Relaxed structures: Sr3Ta4O12

One point defect at a time was put into Sr3Ta4O12: Ta vacancy; O interstitial; N interstitial. The perfect cell has 38 atoms. Its lattice was held, and the atoms relaxed.

A neutral Ta vacancy in Sr3Ta4O12 (Im-3), 38-atom cell, relaxed in r2SCAN:
{"group": "R-3", "cell": {"a": 11.293, "c": 13.831}, "sites": [["O", "18f", 0.0026, 0.7558, 0.2445], ["O", "18f", 0.01, 0.741, 0.7426], ["O", "18f", 0.0641, 0.8948, 0.9194], ["O", "18f", 0.0913, 0.9079, 0.4193], ["Sr", "18f", 0.0353, 0.518, 0.2486], ["Ta", "3a", 0, 0, 0], ["Ta", "9d", 0, 0.5, 0.5], ["Ta", "9e", 0, 0.5, 0]]}

A neutral Ta vacancy in Sr3Ta4O12 (Im-3), 38-atom cell, relaxed in PBEsol:
{"group": "R-3", "cell": {"a": 11.263, "c": 13.795}, "sites": [["O", "18f", 0.0036, 0.758, 0.2437], ["O", "18f", 0.0111, 0.7403, 0.7412], ["O", "18f", 0.0611, 0.892, 0.9191], ["O", "18f", 0.091, 0.9079, 0.4202], ["Sr", "18f", 0.0363, 0.5183, 0.2487], ["Ta", "3a", 0, 0, 0], ["Ta", "9d", 0, 0.5, 0.5], ["Ta", "9e", 0, 0.5, 0]]}

A neutral O interstitial in Sr3Ta4O12 (Im-3), 38-atom cell, relaxed in r2SCAN:
39
Lattice="0 7.9856 0 7.9856 0 0 0 0 -7.9856" pbc="T T T"
Sr 0.059 3.992 -7.946
Sr 3.881 3.992 -7.858
O 3.962 1.973 -6.072
Ta 5.98 1.976 -6.09
O 6.031 3.992 -6.148
O 3.962 6.01 -6.072
Ta 5.98 6.007 -6.09
Ta 1.986 1.959 -6.003
O 7.972 2.041 -5.988
O 1.934 3.992 -6.037
O 7.972 5.942 -5.988
Ta 1.986 6.024 -6.003
O 2.028 7.984 -5.975
O 5.89 7.984 -6.044
O 5.991 1.745 -4.098
Sr 0.124 3.992 -4.116
O 5.991 6.238 -4.098
O 1.911 1.938 -4.013
O 1.911 6.045 -4.013
Sr 4.09 7.984 -3.991
Sr 7.808 7.984 -3.852
O 5.905 3.992 -3.219
O 7.915 2.152 -2.105
Ta 5.912 2.274 -2.125
Ta 5.912 5.709 -2.125
O 7.915 5.831 -2.105
O 5.822 7.984 -2.135
Ta 1.948 2.003 -2.013
O 3.932 2.048 -1.995
O 1.91 3.992 -1.976
O 3.932 5.935 -1.995
Ta 1.948 5.98 -2.013
O 1.989 7.984 -2.044
O 5.932 3.992 -1.023
Sr 4.193 7.984 -0.18
O 5.902 1.841 -0.036
O 1.986 2.048 -0.024
O 1.986 5.935 -0.024
O 5.902 6.142 -0.036

A neutral O interstitial in Sr3Ta4O12 (Im-3), 38-atom cell, relaxed in PBEsol:
39
Lattice="0 7.9644 0 7.9644 0 0 0 0 -7.9644" pbc="T T T"
Sr 0.061 3.981 -7.923
Sr 3.87 3.981 -7.838
O 3.951 1.973 -6.062
Ta 5.962 1.973 -6.074
O 6.011 3.981 -6.135
O 3.951 5.989 -6.062
Ta 5.962 5.989 -6.074
Ta 1.979 1.956 -5.987
O 7.948 2.038 -5.969
O 1.928 3.981 -6.015
O 7.948 5.924 -5.969
Ta 1.979 6.006 -5.987
O 2.022 7.963 -5.966
O 5.87 7.963 -6.035
O 5.967 1.736 -4.087
Sr 0.135 3.981 -4.095
O 5.967 6.226 -4.087
O 1.909 1.929 -4.001
O 1.909 6.033 -4.001
Sr 4.085 7.963 -3.982
Sr 7.777 7.963 -3.832
O 5.908 3.981 -3.211
O 7.895 2.136 -2.102
Ta 5.898 2.264 -2.115
Ta 5.898 5.697 -2.115
O 7.895 5.826 -2.102
O 5.804 7.963 -2.131
Ta 1.943 1.996 -2.007
O 3.922 2.046 -1.986
O 1.897 3.981 -1.977
O 3.922 5.916 -1.986
Ta 1.943 5.966 -2.007
O 1.987 7.963 -2.032
O 5.916 3.981 -1.011
Sr 4.199 7.963 -0.183
O 5.891 1.834 -0.045
O 1.973 2.05 -0.023
O 1.973 5.912 -0.023
O 5.891 6.128 -0.045

A neutral N interstitial in Sr3Ta4O12 (Im-3), 38-atom cell, relaxed in r2SCAN:
39
Lattice="0 7.9856 0 7.9856 0 0 0 0 -7.9856" pbc="T T T"
O 2.062 2.075 -7.914
Sr 7.757 3.997 -7.858
O 2.014 5.92 -7.903
Sr 4.104 4.011 -7.662
O 6.065 0.014 -7.204
Ta 5.988 1.719 -6.027
O 3.957 1.828 -5.975
O 0.018 1.935 -5.962
O 6.084 3.81 -6.011
O 3.978 6.131 -5.994
Ta 5.999 6.418 -6.011
Ta 1.959 1.988 -5.909
O 1.946 3.992 -5.92
Ta 1.964 6.002 -5.904
O 7.968 5.981 -5.905
O 1.995 7.974 -5.893
N 5.942 0.026 -4.943
Sr 7.694 4.003 -4.089
Sr 3.836 0.007 -3.861
O 1.869 1.933 -3.92
O 6.082 2.168 -3.889
O 6.023 5.805 -3.893
O 1.906 6.06 -3.915
Sr 7.982 0.018 -3.737
O 5.818 7.98 -2.054
O 3.907 1.975 -1.978
Ta 5.897 2.027 -2
Ta 5.899 5.973 -1.99
O 1.997 0.004 -1.917
Ta 1.907 2.04 -1.905
O 7.937 1.971 -1.899
O 1.825 3.998 -1.905
O 6.063 3.995 -1.929
Ta 1.906 5.96 -1.902
O 3.908 6.012 -1.909
O 7.937 6.022 -1.94
Sr 3.815 0.022 -0.042
O 5.801 2.227 -0.038
O 5.875 5.728 -0.006

A neutral N interstitial in Sr3Ta4O12 (Im-3), 38-atom cell, relaxed in PBEsol:
39
Lattice="0 7.9644 0 7.9644 0 0 0 0 -7.9644" pbc="T T T"
O 2.071 2.074 -7.893
O 2.019 5.899 -7.883
Sr 7.725 3.982 -7.836
Sr 4.098 3.998 -7.616
O 6.023 0.011 -7.176
Ta 5.969 1.705 -6.002
O 0.01 1.941 -5.96
O 6.065 3.844 -5.997
O 3.967 6.108 -5.97
Ta 5.976 6.37 -5.989
O 3.951 1.834 -5.946
Ta 1.953 1.984 -5.894
O 1.944 3.982 -5.898
Ta 1.956 5.983 -5.89
O 7.946 5.969 -5.899
O 1.994 7.956 -5.888
N 5.927 0.02 -4.917
Sr 7.664 3.993 -4.085
Sr 3.827 0.005 -3.855
O 1.856 1.92 -3.911
O 6.078 2.162 -3.89
O 6.014 5.792 -3.893
O 1.897 6.051 -3.906
Sr 7.955 0.015 -3.726
O 5.795 7.96 -2.051
O 3.9 1.981 -1.987
Ta 5.886 2.018 -1.993
Ta 5.886 5.957 -1.985
O 2.007 0.004 -1.907
O 7.915 1.941 -1.883
Ta 1.904 2.031 -1.903
O 1.8 3.987 -1.912
O 6.08 3.984 -1.931
Ta 1.903 5.945 -1.899
O 3.9 5.983 -1.916
O 7.914 6.029 -1.928
Sr 3.801 0.019 -0.035
O 5.784 2.226 -0.032
O 5.854 5.714 -0.005
